Computed properties of FePtNi6 (Pmm2)

The starting structure is that of Ni3Fe (Pmmn), with 1/2 of the Fe replaced by Pt in one ordered arrangement.

How was it computed?
Structure relaxed by PBEsol in the program VASP. Relaxed separately: the machine-learned potential PET-OMat-S.

Computing times, on virtual CPUs of a shared server
Method | k-points | One run
PBEsol (VASP) | 9×7×8 | 2.5 min on 4 CPUs
PET-OMat-S | n/a | under 1 s on 1 CPU
One run is the wall time to compute the 8-atom cell from scratch, at fixed geometry with those k-points, plus any analysis of its bands, orbitals and charges, which differs between methods.

The density of states is a broadened average over interpolated bands, and can be 20% or more from the value at the Fermi level itself. The spins were started parallel, and another order may lie lower. The k-mesh alone can make changes of about 3% in the density of states, so its trend here is hardly resolved.

Where are the atoms?
data_FePtNi6
_symmetry_space_group_name_H-M 'Pmm2'
_symmetry_Int_Tables_number 25
_cell_length_a 4.078
_cell_length_b 5.034
_cell_length_c 4.347
_cell_angle_alpha 90
_cell_angle_beta 90
_cell_angle_gamma 90
loop_
_atom_site_label
_atom_site_fract_x
_atom_site_fract_y
_atom_site_fract_z
Fe1 0.5 0 0.1654
Ni1 0 0 0.8316
Ni2 0.5 0.5 0.1757
Ni3 0.5 0.2431 0.6613
Ni4 0 0.2441 0.3348
Pt1 0 0.5 0.835

What does the calculation predict?
Property | PBEsol | PET-OMat-S
Formation energy (eV/atom) | −0.050 | −0.054
Spin moment per atom (μB) | 0.85 | n/a
Volume per atom (Å³) | 11.15 | 11.59
Bulk modulus (GPa) | n/a | 190
Density of states at E_F (states/eV per atom) | 1.25 | n/a

It has no band gap in PBEsol, and the states at the Fermi level are mainly Ni d.

What is known of its stability?
At 0 K, PET-OMat-S finds no imaginary vibration in a supercell of 64 atoms.